Relaxed structures: AgInO2

In AgInO2, one Ag atom in 16 was replaced by Y or Zr. All runs used one cell of 64 atoms, in which the atoms and the lattice relaxed.

Y substituting for Ag in AgInO2 (R-3m), 1 in 16, relaxed in r2SCAN:
64
Lattice="-6.8491 -3.673 -6.4827 -0.2436 7.768 -6.4827 6.3163 -3.6467 -5.9383" pbc="T T T"
O -0.59 0.343 -17
In -2.245 -0.633 -15.741
In -0.573 2.264 -15.741
O -2.283 1.32 -14.808
O -0.607 -1.507 -14.684
O 1.003 1.282 -14.684
Ag -5.353 1.152 -12.882
Ag -3.672 4.063 -12.882
Ag -2.133 1.234 -12.704
Ag -2.325 -3.696 -12.582
Ag -0.403 -1.538 -12.592
Ag 1.132 1.121 -12.592
Ag 2.04 3.865 -12.582
O -5.248 1.095 -10.793
O -3.571 4.001 -10.793
O -1.884 -4.863 -10.734
O 3.271 4.066 -10.734
O -3.656 -1.741 -10.615
O -1.957 1.132 -10.619
O -0.318 4.04 -10.615
O -0.318 -1.711 -10.505
O 1.325 1.134 -10.505
O 2.963 -1.709 -10.364
O 1.319 -4.575 -10.339
O 4.623 1.148 -10.339
In -5.269 3.044 -9.841
In -6.935 0.178 -9.743
In -3.647 0.202 -9.588
In -1.996 3.06 -9.588
In -5.328 -2.667 -9.482
In -2.008 -2.624 -9.514
In 1.27 3.055 -9.514
In -0.352 5.951 -9.482
In -0.365 0.213 -9.436
In 1.28 -2.634 -9.324
In 2.923 0.212 -9.324
O -3.699 2.137 -8.594
O -3.624 -3.626 -8.492
O -5.338 -0.721 -8.538
O -2.043 4.986 -8.538
O 1.33 4.955 -8.492
O -2.051 -0.733 -8.424
O -0.389 2.146 -8.424
O -0.467 -3.57 -8.341
O 1.238 -0.713 -8.28
O 2.86 2.192 -8.341
O 2.869 -3.57 -8.164
O 4.528 -0.696 -8.164
Ag -5.121 -0.749 -6.468
Ag -3.521 2.035 -6.509
Ag -1.91 4.812 -6.468
Ag -1.846 -0.812 -6.33
Ag -0.218 2.007 -6.33
Ag -0.47 -3.598 -6.213
Ag 1.355 -0.78 -6.172
Ag 2.883 2.209 -6.213
Y 5.289 -3.052 -5.633
O -1.661 -0.905 -4.228
O -0.045 1.894 -4.228
O 1.535 -0.884 -4.062
In -3.377 -1.848 -3.261
In -1.762 1.019 -3.242
In 3.212 -1.853 -3.041
O -0.242 0.142 -1.786

Y substituting for Ag in AgInO2 (R-3m), 1 in 16, relaxed in PBEsol:
64
Lattice="-6.7997 -3.6989 -6.4007 -0.1965 7.7382 -6.4007 6.3655 -3.6751 -5.9617" pbc="T T T"
O -0.48 0.279 -16.876
In -2.125 -0.698 -15.605
In -0.456 2.192 -15.605
O -2.16 1.249 -14.664
O -0.471 -1.581 -14.577
O 1.136 1.202 -14.577
Ag -5.228 1.055 -12.748
Ag -3.526 4.003 -12.748
Ag -2.043 1.182 -12.587
Ag -2.132 -3.74 -12.509
Ag -0.292 -1.585 -12.509
Ag 1.229 1.049 -12.509
Ag 2.175 3.719 -12.509
Ag 1.259 -4.43 -12.345
Ag 4.468 1.128 -12.345
O -1.825 -4.9 -10.665
O -5.182 1.055 -10.683
O -3.503 3.963 -10.683
O 3.333 4.034 -10.665
O -3.604 -1.777 -10.525
O -1.895 1.096 -10.526
O -0.261 4.013 -10.525
O -0.249 -1.743 -10.445
O 1.387 1.091 -10.445
O 1.373 -4.607 -10.302
O 3.02 -1.742 -10.328
O 4.678 1.118 -10.302
In -5.199 3.004 -9.733
In -1.938 -2.673 -9.463
In -3.575 0.159 -9.487
In -1.923 3.02 -9.487
In 1.348 3.019 -9.463
In -5.264 -2.707 -9.371
In -0.294 0.172 -9.359
In -0.286 5.915 -9.371
In 1.351 -2.673 -9.271
In 2.992 0.17 -9.271
O -3.622 2.093 -8.489
O -3.544 -3.668 -8.411
O -5.264 -0.76 -8.432
O -1.972 4.942 -8.432
O 1.406 4.906 -8.411
O -0.387 -3.611 -8.281
O -1.97 -0.789 -8.349
O -0.3 2.104 -8.349
O 2.935 2.144 -8.281
O 1.317 -0.758 -8.217
O 2.949 -3.618 -8.14
O 4.61 -0.742 -8.14
Ag -3.487 2.016 -6.426
Ag -1.787 -0.856 -6.281
Ag -0.151 1.978 -6.281
Ag -0.374 -3.619 -6.185
Ag 2.949 2.137 -6.185
Ag 1.381 -0.795 -6.135
Y 5.298 -3.057 -5.656
O -1.647 -0.915 -4.204
O -0.029 1.887 -4.204
O 1.543 -0.889 -4.051
In -3.356 -1.86 -3.231
In -1.738 1.006 -3.215
In -0.066 3.839 -3.231
In 3.23 -1.863 -3.051
O -0.228 0.133 -1.756

Zr substituting for Ag in AgInO2 (R-3m), 1 in 16, relaxed in r2SCAN:
64
Lattice="-6.6834 -3.8587 -6.3658 -0.0811 7.6097 -6.2144 6.5497 -3.8751 -6.2144" pbc="T T T"
O -0.203 -0.072 -17.11
In -3.544 1.887 -15.538
O -0.208 -1.954 -14.726
O -1.811 0.848 -14.686
O 1.376 0.854 -14.669
Ag 1.521 -4.677 -12.621
Ag -0.133 -1.971 -12.607
Ag -1.71 0.823 -12.584
Ag 1.418 0.853 -12.567
Ag 3.129 -2.029 -12.519
Ag 4.631 0.873 -12.491
O -5.527 1.349 -11.044
O -1.812 -4.827 -10.506
O 1.57 -4.812 -10.524
O -3.385 -1.972 -10.482
O -0.085 -1.968 -10.499
O -1.735 0.914 -10.486
O 1.533 0.861 -10.475
O -3.388 3.815 -10.451
O 3.23 -1.993 -10.417
O 4.758 0.923 -10.428
O -0.051 3.808 -10.355
O 3.055 3.875 -10.262
In -0.124 -5.783 -9.576
In -5.081 2.847 -9.476
In 3.18 -5.763 -9.395
In -5.073 -2.859 -9.401
In -1.723 -2.924 -9.433
In 1.546 -2.932 -9.395
In -3.317 -0.087 -9.424
In -0.097 -0.087 -9.395
In 3.173 -0.097 -9.357
In 1.513 2.702 -9.366
In -1.771 2.812 -9.395
In 4.792 2.837 -9.388
In -0.146 5.697 -9.314
In 4.85 -2.911 -9.213
O -5.104 -0.835 -8.528
O -0.11 -3.921 -8.373
O -3.399 -3.786 -8.361
O -3.492 1.821 -8.434
O 3.162 -3.893 -8.265
O -1.733 -1.024 -8.314
O 1.527 -1.038 -8.29
O 4.866 -0.971 -8.284
O -0.145 1.832 -8.304
O 3.18 1.818 -8.307
O -1.83 4.714 -8.339
O 1.375 5.334 -7.745
Ag -0.027 -3.851 -6.27
Ag -3.292 -3.701 -6.298
Ag 3.07 -3.783 -6.168
Ag 1.553 -0.997 -6.182
Ag 4.882 -0.992 -6.212
Ag -1.668 -0.928 -6.223
Ag 3.446 1.494 -6.212
Ag -0.078 1.766 -6.205
Ag 2.127 3.779 -6.212
Zr 0.505 6.587 -6.212
O -1.648 -0.892 -4.12
O 1.576 -0.924 -4.063
O -0.05 1.865 -4.103
In -0.083 3.885 -3.251
O -0.057 0.013 -1.679

Zr substituting for Ag in AgInO2 (R-3m), 1 in 16, relaxed in PBEsol:
64
Lattice="-6.6572 -3.8435 -6.282 -0.0672 7.6336 -6.1794 6.5773 -3.875 -6.1794" pbc="T T T"
O -0.124 -0.028 -16.982
In 1.528 -1.003 -15.537
In -3.488 1.918 -15.41
O -0.149 -1.929 -14.581
O -1.749 0.884 -14.557
O 1.437 0.895 -14.54
Ag 1.59 -4.64 -12.513
Ag -0.095 -1.954 -12.491
Ag -1.67 0.833 -12.482
Ag 1.453 0.896 -12.464
Ag 4.705 0.906 -12.418
Ag -0.052 3.775 -12.388
O -5.526 1.385 -10.945
O -1.779 -4.81 -10.408
O 1.607 -4.799 -10.445
O -3.347 -1.987 -10.391
O -0.053 -1.957 -10.413
O 3.266 -1.988 -10.353
O -1.699 0.932 -10.414
O 1.567 0.887 -10.4
O 4.802 0.94 -10.389
O -3.37 3.84 -10.369
O -0.024 3.819 -10.29
O 3.094 3.883 -10.213
In -0.082 -5.773 -9.493
In -3.291 -0.071 -9.364
In 3.219 -5.751 -9.318
In -1.683 -2.912 -9.328
In 1.583 -2.918 -9.318
In -5.039 -2.848 -9.3
In -0.063 -0.068 -9.318
In 3.21 -0.086 -9.307
In 1.554 2.726 -9.272
In -1.736 2.83 -9.318
In 4.833 2.852 -9.335
In 4.887 -2.904 -9.143
O -5.062 -0.826 -8.423
O -0.064 -3.91 -8.283
O -3.448 1.843 -8.345
O -1.794 4.75 -8.267
O 3.2 -3.879 -8.19
O -3.367 -3.777 -8.247
O -1.704 -1.002 -8.236
O 1.568 -1.021 -8.222
O 4.902 -0.952 -8.227
O -0.111 1.849 -8.221
O 3.242 1.817 -8.244
O 1.411 5.389 -7.691
Ag -3.29 -3.71 -6.217
Ag -1.655 -0.899 -6.172
Ag 4.872 -0.928 -6.177
Ag 3.431 1.568 -6.177
Ag -3.396 1.844 -6.248
Ag -0.039 1.774 -6.153
Ag 2.12 3.839 -6.177
Zr 0.521 6.608 -6.177
Ag 3.07 -3.785 -6.122
Ag 1.586 -0.983 -6.145
O -1.647 -0.885 -4.096
O 1.593 -0.924 -4.054
O -0.044 1.868 -4.079
In -0.069 3.891 -3.226
In -0.048 -1.913 -3.099
O -0.066 0.005 -1.654
